Relaxed structures: RuO4

Biaxial strain was applied to RuO4 in the (001) plane. Positive strain is tensile. The atoms and the rest of the lattice relaxed, so that the only stress is the imposed one.

RuO4 (C2/c), -2% biaxial strain in the (001) plane, relaxed in r2SCAN+D3(BJ) (VASP):
{"group": "C2/c", "cell": {"a": 8.961, "b": 4.221, "c": 8.325, "beta": 116.22}, "sites": [["O", "8f", 0.1193, 0.0128, 0.4258], ["O", "8f", 0.1224, 0.4748, 0.1926], ["Ru", "4e", 0, 0.2436, 0.25]]}
